Relaxed structures from a DFT study of Ti on Y's site in Y2O3 (Ia-3)

They can include metastable forms and reference structures, such as a clean host or a free molecule. Learned potentials proposed many of the starting structures, and made any amorphous part.

A periodic cell (O48TiY31, charge -2, net moment 1 μB), relaxed in HSE06:
80
Lattice="0 0 -10.6087 0 10.6087 0 10.6087 0 0" pbc="T T T"
Y 5.301 0.01 -10.599
Y 2.627 2.969 -10.602
Y 7.989 7.633 -10.603
Y 8.055 2.32 -10.509
Y 10.524 5.24 -10.526
O 9.202 9.269 -9.653
O 3.821 1.368 -9.574
O 6.683 3.905 -9.63
O 1.484 6.712 -9.562
O 9.712 1.305 -9.297
O 1.317 9.717 -9.333
O 1.103 3.821 -9.225
O 6.359 6.79 -9.246
O 4.22 9.101 -9.223
O 6.71 1.035 -9.11
O 3.906 4.258 -9.119
O 9.229 6.439 -9.093
Y 5.282 2.638 -8.321
Y 0.088 8.052 -8.296
Y 7.67 5.219 -8.034
Y 2.287 5.309 -7.955
Y 8.345 10.58 -7.999
Y 2.911 10.54 -7.911
Y 10.535 2.696 -7.685
Y 5.318 7.948 -7.609
O 1.374 1.12 -6.815
O 3.909 6.358 -6.81
O 6.7 9.564 -6.809
O 4.244 1.473 -6.682
O 6.341 3.792 -6.702
O 9.211 4.292 -6.69
O 0.984 6.704 -6.688
O 9.502 9.1 -6.711
O 9.113 1.373 -6.404
O 6.791 6.67 -6.355
O 1.478 3.924 -6.347
O 3.921 9.225 -6.298
Y 2.577 7.674 -5.389
Y 0.07 10.545 -5.397
Y 5.325 0.009 -5.304
Y 2.635 2.308 -5.318
Y 7.963 2.988 -5.312
Y 5.296 5.316 -5.323
Y 10.608 5.286 -5.278
Y 7.951 8.293 -5.314
O 3.806 3.928 -4.266
O 6.822 1.377 -4.226
O 9.104 6.684 -4.234
O 1.492 9.225 -4.181
O 1.045 1.476 -3.929
O 9.551 3.777 -3.903
O 4.254 6.8 -3.941
O 6.365 9.125 -3.909
O 3.926 1.052 -3.796
O 6.671 4.258 -3.828
O 1.365 6.375 -3.799
O 9.235 9.563 -3.84
Y 5.312 2.647 -2.983
Y 10.586 7.973 -2.965
Y 2.972 5.312 -2.666
Y 8.292 5.29 -2.653
Y 2.261 0.017 -2.621
Y 7.645 10.603 -2.614
Y 10.595 2.604 -2.28
Y 5.285 7.957 -2.318
O 1.356 4.224 -1.489
O 6.667 6.356 -1.504
O 3.906 9.577 -1.488
O 9.296 0.947 -1.391
O 6.372 1.489 -1.367
O 4.233 3.812 -1.39
O 9.546 6.759 -1.365
O 0.958 9.186 -1.354
O 9.097 3.886 -1.105
O 3.776 6.702 -1.071
O 1.421 1.338 -0.993
O 6.778 9.227 -1.036
Y 5.274 5.314 -0.002
Y 2.601 8.344 -0.029
Ti 10.603 10.597 0

A periodic cell (O48TiY31, charge +1), relaxed in DD-RSH-CAM:
80
Lattice="0 0 -10.6087 0 10.6087 0 10.6087 0 0" pbc="T T T"
Ti 0.002 0.013 -10.603
Y 7.994 2.24 -10.592
Y 2.643 2.995 -10.566
O 9.284 9.33 -9.774
O 3.857 1.396 -9.565
O 6.815 3.905 -9.572
O 1.477 6.744 -9.577
O 9.786 1.313 -9.34
O 1.272 9.782 -9.294
O 1.045 3.857 -9.215
O 6.359 6.807 -9.242
O 4.188 9.136 -9.234
O 6.744 1.035 -9.133
O 3.917 4.253 -9.12
O 9.23 6.418 -9.137
Y 0.017 7.998 -8.373
Y 5.333 2.661 -8.308
Y 2.993 0.043 -7.968
Y 7.615 5.318 -7.967
Y 8.367 10.586 -7.999
Y 2.3 5.334 -7.95
Y 0.044 2.646 -7.615
Y 5.287 7.964 -7.618
O 1.395 1.047 -6.753
O 9.24 4.249 -6.808
O 3.914 6.363 -6.781
O 6.703 9.566 -6.821
O 4.252 1.491 -6.693
O 6.362 3.831 -6.696
O 1.039 6.816 -6.706
O 9.572 9.127 -6.746
O 9.136 1.377 -6.424
O 1.49 3.917 -6.357
O 6.777 6.693 -6.369
O 3.801 9.241 -6.362
Y 5.304 0.001 -5.308
Y 2.661 2.302 -5.275
Y 7.962 2.992 -5.325
Y 0 5.304 -5.305
Y 5.304 5.306 -5.306
Y 2.643 7.615 -5.294
Y 7.946 8.304 -5.333
Y -0.001 10.606 -5.308
O 6.807 1.368 -4.251
O 9.117 6.688 -4.258
O 3.83 3.915 -4.247
O 1.474 9.231 -4.195
O 1.033 1.478 -3.865
O 9.565 3.789 -3.908
O 4.242 6.778 -3.918
O 6.353 9.118 -3.922
O 9.212 9.563 -3.86
O 3.905 1.039 -3.795
O 6.692 4.243 -3.833
O 1.368 6.36 -3.803
Y 5.317 2.643 -2.996
Y 10.565 7.967 -2.994
Y 8.304 5.278 -2.665
Y 2.237 0.015 -2.615
Y 2.991 5.287 -2.648
Y 7.615 10.563 -2.645
Y 5.277 7.947 -2.306
Y 10.587 2.613 -2.243
O 1.375 4.188 -1.475
O 6.688 6.353 -1.493
O 3.865 9.573 -1.484
O 6.419 1.474 -1.379
O 4.248 3.802 -1.37
O 9.561 6.751 -1.397
O 9.33 0.833 -1.321
O 0.839 9.284 -1.285
O 9.126 3.864 -1.039
O 3.788 6.704 -1.046
O 6.75 9.213 -1.049
O 1.312 1.272 -0.825
Y 5.302 5.306 -0.002
Y 10.605 5.303 -0.002
Y 7.966 7.616 -0.045
Y 2.608 8.37 -0.025
Y 5.302 10.607 -0.004

A periodic cell (O48TiY31, net moment 1 μB), relaxed in DD-RSH-CAM:
80
Lattice="0 0 -10.6087 0 10.6087 0 10.6087 0 0" pbc="T T T"
Y 7.996 2.254 -10.597
Y 2.636 2.987 -10.596
O 9.217 9.285 -9.669
O 3.836 1.388 -9.565
O 6.802 3.914 -9.566
O 1.479 6.712 -9.573
O 9.659 1.397 -9.282
O 1.045 3.838 -9.223
O 6.354 6.802 -9.234
O 4.224 9.133 -9.231
O 1.327 9.662 -9.216
O 6.711 1.038 -9.131
O 3.917 4.254 -9.123
O 9.226 6.386 -9.135
Y 0.015 7.998 -8.358
Y 5.317 2.654 -8.313
Y 2.987 0.015 -7.974
Y 2.297 5.318 -7.957
Y 7.609 5.314 -7.966
Y 8.354 10.597 -8
Y 0.014 2.637 -7.624
Y 5.292 7.963 -7.613
O 1.386 1.046 -6.773
O 9.23 4.255 -6.804
O 3.917 6.355 -6.784
O 6.694 9.562 -6.807
O 4.254 1.488 -6.692
O 6.354 3.826 -6.694
O 1.045 6.804 -6.697
O 9.568 9.127 -6.717
O 9.131 1.38 -6.386
O 1.487 3.919 -6.356
O 6.782 6.691 -6.36
O 3.806 9.231 -6.357
Y 5.303 0 -5.307
Y 10.608 -0.001 -5.308
Y 2.654 2.298 -5.293
Y 7.962 2.999 -5.318
Y -0.001 5.304 -5.306
Y 5.304 5.304 -5.306
Y 2.644 7.61 -5.296
Y 7.952 8.31 -5.32
O 6.8 1.377 -4.256
O 3.825 3.917 -4.255
O 9.12 6.689 -4.259
O 1.474 9.228 -4.227
O 1.037 1.479 -3.897
O 9.561 3.804 -3.916
O 4.251 6.782 -3.92
O 6.351 9.121 -3.922
O 3.912 1.045 -3.807
O 6.69 4.251 -3.828
O 1.377 6.354 -3.81
O 9.22 9.563 -3.841
Y 5.313 2.644 -3.001
Y 10.592 7.971 -2.99
Y 8.309 5.291 -2.658
Y 2.253 0.012 -2.613
Y 2.998 5.293 -2.647
Y 7.62 10.592 -2.639
Y 10.593 2.611 -2.256
Y 5.291 7.953 -2.301
O 1.38 4.223 -1.478
O 6.689 6.353 -1.489
O 3.895 9.569 -1.484
O 9.279 0.947 -1.398
O 6.383 1.476 -1.384
O 4.253 3.807 -1.38
O 9.562 6.77 -1.39
O 0.948 9.211 -1.332
O 9.126 3.896 -1.041
O 3.804 6.695 -1.049
O 6.769 9.221 -1.048
O 1.389 1.324 -0.945
Y 5.303 0.001 -0.003
Y 5.302 5.304 -0.002
Y 10.608 5.304 -0.002
Y 7.971 7.622 -0.02
Y 2.61 8.355 -0.016
Ti 10.607 10.608 -0.003

A periodic cell (O48TiY31, charge -1, net moment 2 μB), relaxed in DD-RSH-CAM:
80
Lattice="0 0 -10.6087 0 10.6087 0 10.6087 0 0" pbc="T T T"
O 3.828 1.388 -9.563
O 6.787 3.92 -9.566
O 1.48 6.683 -9.573
O 9.111 9.211 -9.549
O 9.547 1.487 -9.223
O 1.048 3.827 -9.223
O 6.353 6.793 -9.229
O 4.264 9.133 -9.225
O 6.687 1.04 -9.132
O 3.92 4.259 -9.122
O 9.221 6.344 -9.135
O 1.397 9.547 -9.114
Y 5.309 2.65 -8.318
Y 0.003 7.992 -8.346
Y 2.985 -0.001 -7.98
Y 2.294 5.31 -7.961
Y 7.605 5.302 -7.969
Y 8.339 10.605 -7.996
Y 10.603 2.632 -7.629
Y 5.304 7.965 -7.611
O 1.385 1.048 -6.784
O 9.225 4.256 -6.794
O 3.921 6.352 -6.789
O 6.69 9.561 -6.792
O 4.258 1.49 -6.688
O 6.352 3.82 -6.689
O 1.043 6.789 -6.693
O 9.569 9.126 -6.691
O 1.485 3.921 -6.354
O 6.788 6.687 -6.356
O 3.816 9.226 -6.355
O 9.132 1.385 -6.348
Y 5.304 0 -5.308
Y 2.647 2.294 -5.302
Y 7.965 3.002 -5.305
Y 0 5.303 -5.305
Y 5.304 5.305 -5.306
Y 2.641 7.606 -5.31
Y 7.958 8.314 -5.31
Y 0 10.608 -5.308
O 6.792 1.382 -4.257
O 3.819 3.921 -4.26
O 9.122 6.687 -4.261
O 1.475 9.223 -4.264
O 1.035 1.481 -3.924
O 9.562 3.817 -3.92
O 4.253 6.79 -3.924
O 6.347 9.119 -3.926
O 3.916 1.045 -3.823
O 6.685 4.254 -3.823
O 1.381 6.354 -3.818
O 9.221 9.562 -3.832
Y 5.3 2.642 -3.003
Y 0 7.978 -2.984
Y 8.313 5.299 -2.654
Y 2.267 0.006 -2.616
Y 3.002 5.304 -2.646
Y 7.621 10.606 -2.632
Y 10.606 2.617 -2.268
Y 5.299 7.957 -2.296
O 9.21 1.062 -1.5
O 1.385 4.266 -1.478
O 6.686 6.348 -1.491
O 3.918 9.567 -1.484
O 6.345 1.477 -1.389
O 4.256 3.817 -1.385
O 9.56 6.779 -1.391
O 1.062 9.119 -1.391
O 1.494 1.398 -1.063
O 9.124 3.924 -1.043
O 3.817 6.69 -1.049
O 6.776 9.221 -1.048
Y 5.302 0.001 -0.004
Y 7.99 2.277 -0.001
Y 2.631 2.985 -0.005
Y 5.302 5.306 -0.002
Y 10.606 5.303 -0.002
Y 7.977 7.623 -0.003
Y 2.617 8.332 -0.001
Ti 10.606 10.606 -0.004

A periodic cell (O48TiY31, charge -2, net moment 1 μB), relaxed in DD-RSH-CAM:
80
Lattice="0 0 -10.6087 0 10.6087 0 10.6087 0 0" pbc="T T T"
Y 7.991 2.26 -10.592
Y 0.012 5.306 -10.597
Y 5.305 5.327 -10.602
O 6.807 3.925 -9.553
O 1.49 6.721 -9.569
O 9.214 9.288 -9.649
O 3.806 1.385 -9.487
O 9.623 1.416 -9.269
O 1.305 9.723 -9.315
O 1.035 3.835 -9.233
O 6.383 6.817 -9.227
O 4.197 9.126 -9.231
O 6.688 1.056 -9.138
O 3.927 4.247 -9.14
O 9.234 6.37 -9.129
Y 5.292 2.639 -8.301
Y 0.092 8.057 -8.291
Y 2.287 5.289 -7.969
Y 7.62 5.314 -7.959
Y 8.332 10.598 -8.004
Y 2.928 10.546 -7.915
Y 0.01 2.633 -7.632
Y 5.299 7.97 -7.616
O 1.388 1.111 -6.78
O 9.215 4.236 -6.788
O 3.905 6.351 -6.809
O 6.709 9.555 -6.823
O 4.261 1.477 -6.688
O 6.347 3.817 -6.681
O 0.984 6.681 -6.705
O 9.501 9.109 -6.721
O 9.129 1.366 -6.388
O 1.484 3.909 -6.353
O 6.776 6.68 -6.353
O 3.928 9.215 -6.319
Y 2.579 7.673 -5.388
Y 0.082 10.532 -5.366
Y 5.329 0.004 -5.321
Y 2.657 2.291 -5.301
Y 7.945 2.981 -5.294
Y 0 5.282 -5.297
Y 5.287 5.301 -5.292
Y 7.956 8.302 -5.318
O 6.806 1.372 -4.231
O 3.808 3.911 -4.247
O 9.113 6.677 -4.25
O 1.504 9.227 -4.171
O 3.921 0.996 -3.912
O 1.055 1.484 -3.894
O 9.539 3.79 -3.904
O 4.259 6.787 -3.931
O 6.378 9.118 -3.919
O 9.242 9.547 -3.853
O 6.678 4.261 -3.817
O 1.367 6.367 -3.825
Y 0.006 7.992 -2.979
Y 5.225 2.584 -2.936
Y 3.005 5.324 -2.66
Y 8.298 5.29 -2.651
Y 2.313 0.088 -2.561
Y 7.643 10.59 -2.635
Y 10.588 2.605 -2.26
Y 5.296 7.956 -2.308
O 1.391 4.224 -1.499
O 6.705 6.37 -1.477
O 3.896 9.502 -1.499
O 9.263 0.953 -1.407
O 6.439 1.489 -1.386
O 4.309 3.933 -1.387
O 9.572 6.775 -1.383
O 0.956 9.215 -1.343
O 6.766 9.236 -1.051
O 9.132 3.904 -1.036
O 3.807 6.708 -1.045
O 1.283 1.33 -0.906
Y 5.214 0.076 -0.063
Y 2.698 2.921 -0.066
Ti 0.007 0.003 -0.011
Y 7.995 7.644 -0.003
Y 2.608 8.354 -0.027

A periodic cell (O48TiY31, charge -3, net moment 2 μB), relaxed in DD-RSH-CAM:
80
Lattice="0 0 -10.6087 0 10.6087 0 10.6087 0 0" pbc="T T T"
Ti 10.6 0.007 -10.606
Y 10.55 5.193 -10.559
Y 8.059 2.303 -10.52
O 6.699 3.917 -9.618
O 1.474 6.687 -9.567
O 9.201 9.244 -9.641
O 3.823 1.387 -9.517
O 9.714 1.282 -9.27
O 4.222 9.129 -9.257
O 1.13 3.805 -9.241
O 6.378 6.802 -9.249
O 1.337 9.621 -9.205
O 6.711 1.054 -9.14
O 3.925 4.264 -9.147
O 9.228 6.427 -9.121
Y 5.308 2.656 -8.325
Y 0.014 7.993 -8.349
Y 2.962 0.015 -7.988
Y 7.679 5.203 -8.017
Y 2.316 5.295 -7.986
Y 8.35 10.581 -8.013
Y 10.543 2.696 -7.702
Y 5.314 7.939 -7.645
O 1.361 1.049 -6.773
O 3.936 6.341 -6.802
O 6.694 9.529 -6.841
O 4.243 1.475 -6.727
O 6.362 3.793 -6.703
O 9.232 4.295 -6.678
O 1.073 6.825 -6.702
O 9.562 9.139 -6.702
O 9.091 1.398 -6.46
O 1.482 3.94 -6.383
O 6.798 6.667 -6.363
O 3.805 9.21 -6.401
Y 2.643 2.288 -5.338
Y 0.013 5.324 -5.3
Y 5.34 5.269 -5.319
Y 2.65 7.634 -5.302
Y 7.961 8.292 -5.329
Y 5.296 10.603 -5.344
Y 10.547 0.091 -5.236
Y 8.021 2.947 -5.206
O 6.672 1.376 -4.3
O 3.81 3.908 -4.27
O 9.136 6.71 -4.26
O 1.476 9.249 -4.233
O 6.362 9.123 -3.958
O 3.895 0.974 -3.945
O 1.121 1.515 -3.891
O 9.627 3.924 -3.903
O 4.271 6.782 -3.943
O 6.699 4.253 -3.818
O 1.398 6.395 -3.812
O 9.221 9.495 -3.829
Y 5.216 2.569 -2.96
Y 0.007 7.993 -2.974
Y 7.693 0.089 -2.692
Y 2.992 5.3 -2.652
Y 8.319 5.304 -2.667
Y 2.329 0.093 -2.564
Y 10.505 2.542 -2.329
Y 5.318 7.974 -2.322
O 1.377 4.206 -1.504
O 6.695 6.384 -1.499
O 3.902 9.498 -1.512
O 6.457 1.524 -1.405
O 4.285 3.928 -1.407
O 9.565 6.759 -1.376
O 9.274 0.893 -1.293
O 0.98 9.198 -1.327
O 9.1 3.877 -1.123
O 3.795 6.71 -1.067
O 6.771 9.25 -1.072
O 1.293 1.303 -0.914
Y 5.261 0.088 -0.107
Y 2.678 2.925 -0.097
Y 5.294 5.326 -0.012
Y 7.979 7.65 -0.03
Y 2.613 8.329 -0.024

A periodic cell (O48TiY31, charge -3), relaxed in DD-RSH-CAM:
80
Lattice="0 0 -10.6087 0 10.6087 0 10.6087 0 0" pbc="T T T"
Ti 10.601 0.006 -10.605
Y 10.55 5.192 -10.558
Y 8.059 2.303 -10.519
O 6.699 3.918 -9.618
O 1.474 6.687 -9.567
O 9.202 9.244 -9.642
O 3.824 1.387 -9.517
O 9.715 1.281 -9.269
O 4.221 9.13 -9.257
O 1.131 3.804 -9.242
O 6.378 6.802 -9.249
O 1.337 9.621 -9.205
O 6.711 1.054 -9.141
O 3.925 4.264 -9.147
O 9.227 6.427 -9.121
Y 5.309 2.656 -8.325
Y 0.014 7.992 -8.349
Y 2.962 0.016 -7.987
Y 7.678 5.203 -8.017
Y 2.316 5.295 -7.986
Y 8.349 10.581 -8.013
Y 10.543 2.697 -7.702
Y 5.313 7.939 -7.645
O 1.361 1.049 -6.773
O 3.936 6.341 -6.801
O 6.694 9.528 -6.842
O 4.243 1.475 -6.727
O 6.362 3.793 -6.703
O 9.232 4.295 -6.677
O 1.073 6.825 -6.702
O 9.562 9.139 -6.702
O 9.091 1.398 -6.46
O 1.482 3.94 -6.383
O 6.797 6.667 -6.363
O 3.805 9.21 -6.401
Y 2.643 2.288 -5.338
Y 0.013 5.325 -5.3
Y 5.34 5.269 -5.319
Y 2.65 7.634 -5.301
Y 7.961 8.292 -5.329
Y 5.296 10.602 -5.345
Y 10.546 0.092 -5.235
Y 8.022 2.946 -5.205
O 6.671 1.376 -4.3
O 3.81 3.907 -4.27
O 9.136 6.71 -4.259
O 1.476 9.249 -4.232
O 6.363 9.123 -3.957
O 3.895 0.974 -3.945
O 1.122 1.515 -3.891
O 9.628 3.924 -3.904
O 4.271 6.782 -3.943
O 6.699 4.253 -3.818
O 1.398 6.394 -3.812
O 9.221 9.494 -3.828
Y 5.216 2.569 -2.96
Y 0.008 7.993 -2.974
Y 7.694 0.09 -2.693
Y 2.992 5.299 -2.651
Y 8.319 5.304 -2.667
Y 2.329 0.093 -2.564
Y 10.504 2.541 -2.329
Y 5.317 7.974 -2.322
O 1.377 4.206 -1.504
O 6.695 6.384 -1.5
O 3.902 9.498 -1.512
O 6.458 1.524 -1.405
O 4.286 3.929 -1.408
O 9.565 6.759 -1.376
O 9.274 0.893 -1.293
O 0.98 9.198 -1.327
O 9.1 3.877 -1.123
O 3.795 6.71 -1.067
O 6.771 9.25 -1.073
O 1.293 1.304 -0.915
Y 5.261 0.089 -0.108
Y 2.679 2.925 -0.098
Y 5.294 5.326 -0.012
Y 7.978 7.65 -0.031
Y 2.613 8.329 -0.024

A periodic cell (O48TiY31, charge -2, net moment 1 μB), relaxed in DD-RSH-CAM:
80
Lattice="0 0 -10.6087 0 10.6087 0 10.6087 0 0" pbc="T T T"
Y 5.301 0.011 -10.598
Y 2.629 2.976 -10.602
Y 7.988 7.63 -10.604
Ti 10.604 10.598 -10.607
Y 8.053 2.317 -10.513
Y 10.526 5.241 -10.526
O 9.208 9.265 -9.653
O 3.83 1.376 -9.576
O 6.676 3.903 -9.625
O 1.478 6.716 -9.555
O 9.708 1.3 -9.295
O 1.319 9.713 -9.337
O 1.108 3.828 -9.223
O 6.362 6.783 -9.244
O 4.217 9.11 -9.219
O 6.714 1.039 -9.118
O 3.904 4.257 -9.127
O 9.223 6.439 -9.104
Y 5.282 2.639 -8.324
Y 0.082 8.048 -8.298
Y 7.667 5.221 -8.031
Y 2.286 5.308 -7.953
Y 8.348 10.582 -8.001
Y 2.914 10.543 -7.912
Y 10.539 2.694 -7.682
Y 5.319 7.948 -7.606
O 1.379 1.121 -6.805
O 3.906 6.362 -6.802
O 6.702 9.562 -6.802
O 4.241 1.467 -6.685
O 6.346 3.799 -6.706
O 9.209 4.289 -6.682
O 0.989 6.696 -6.69
O 9.498 9.108 -6.715
O 9.12 1.377 -6.409
O 6.782 6.677 -6.353
O 1.472 3.92 -6.35
O 3.928 9.221 -6.301
Y 2.579 7.671 -5.387
Y 0.069 10.546 -5.397
Y 5.322 0.007 -5.305
Y 2.634 2.307 -5.318
Y 7.965 2.991 -5.311
Y -0.001 5.286 -5.281
Y 5.296 5.316 -5.323
Y 7.95 8.299 -5.314
O 3.813 3.926 -4.264
O 6.813 1.38 -4.226
O 9.112 6.688 -4.232
O 1.483 9.222 -4.177
O 1.049 1.469 -3.924
O 9.55 3.785 -3.901
O 4.257 6.79 -3.933
O 6.366 9.132 -3.904
O 3.921 1.055 -3.804
O 6.675 4.255 -3.835
O 1.368 6.376 -3.806
O 9.231 9.557 -3.845
Y 5.31 2.647 -2.99
Y 10.586 7.972 -2.968
Y 2.976 5.313 -2.667
Y 8.297 5.289 -2.654
Y 2.255 0.015 -2.621
Y 7.64 10.603 -2.615
Y 10.596 2.604 -2.278
Y 5.285 7.956 -2.312
O 1.361 4.22 -1.482
O 6.672 6.358 -1.497
O 3.9 9.573 -1.48
O 9.293 0.948 -1.385
O 6.37 1.479 -1.376
O 4.233 3.82 -1.395
O 9.542 6.752 -1.368
O 0.956 9.193 -1.356
O 9.105 3.883 -1.11
O 3.784 6.704 -1.072
O 1.415 1.342 -0.993
O 6.77 9.224 -1.038
Y 5.277 5.311 -0.002
Y 2.6 8.348 -0.026
